Li2SrCaSb2 (P-3m1)

The starting structure is a calculated one from the Alexandria database (agm004745671).

Structure relaxed by HSE06 in the program VASP. Also run on that structure: G0W0@PBEsol (VASP). Relaxed separately: r2SCAN (VASP).

Computing times, on virtual CPUs of a shared AMD EPYC server
Method | k-points | One run
HSE06 (VASP) | 5×5×3 | not given
r2SCAN (VASP) | 7×7×4 | not given
rSCAN (GPAW) | 7×7×4 | 4.5 min on 2 CPUs
TASK (VASP) | 7×7×4 | not given
PBE0 (VASP) | 4×4×2 | not given
G0W0@PBEsol (VASP) | 4×4×2 | not given
QSGW (VASP) | 3×3×1 | not given
One run is the wall time to compute the 6-atom cell from scratch, at fixed geometry with those k-points, plus any analysis of its bands, orbitals and charges, which differs between methods. Semilocal runs correct the energies, forces and stresses of HSE06 (VASP) for a coarse k-mesh, and a single run's time leaves them out.

The G0W0@PBEsol gap is rough, as its basis and k-mesh aren't fully converged. Spin-orbit coupling is left out of the properties listed below, though the crystal holds Sb.

data_Li2SrCaSb2
_symmetry_space_group_name_H-M 'P-3m1'
_symmetry_Int_Tables_number 164
_cell_length_a 4.755
_cell_length_b 4.755
_cell_length_c 8.034
_cell_angle_alpha 90
_cell_angle_beta 90
_cell_angle_gamma 120
loop_
_atom_site_label
_atom_site_fract_x
_atom_site_fract_y
_atom_site_fract_z
Li1 0.3333 0.6667 0.3002
Ca1 0 0 0.5
Sr1 0 0 0
Sb1 0.6667 0.3333 0.2663

Property | HSE06 | G0W0@PBEsol | r2SCAN
Band gap (eV) | 1.02 | 1.28 | 0.83
Formation energy (eV/atom) | −1.062 | n/a | −1.118
Volume per atom (Å³) | 26.21 | n/a | 26.33
Harmonic-mean electron mass (m_e) | n/a | n/a | 0.398
Harmonic-mean hole mass (m_e) | n/a | n/a | 0.21

In HSE06 the gap is indirect; the valence edge is mainly Sb p. QSGW tends to overestimate gaps. The self-consistent QSGW in the program VASP gives a band gap of 1.49 eV. PBEsol in the program VASP disagrees on the band gap, giving 0.29 eV. Local-orbital PBEsol+D3(BJ) in the program GPAW disagrees on the band gap, giving 0.46 eV.

At 0 K, PBEsol in the program VASP finds it unstable, with imaginary vibration at the zone centre (down to 30i cm⁻¹).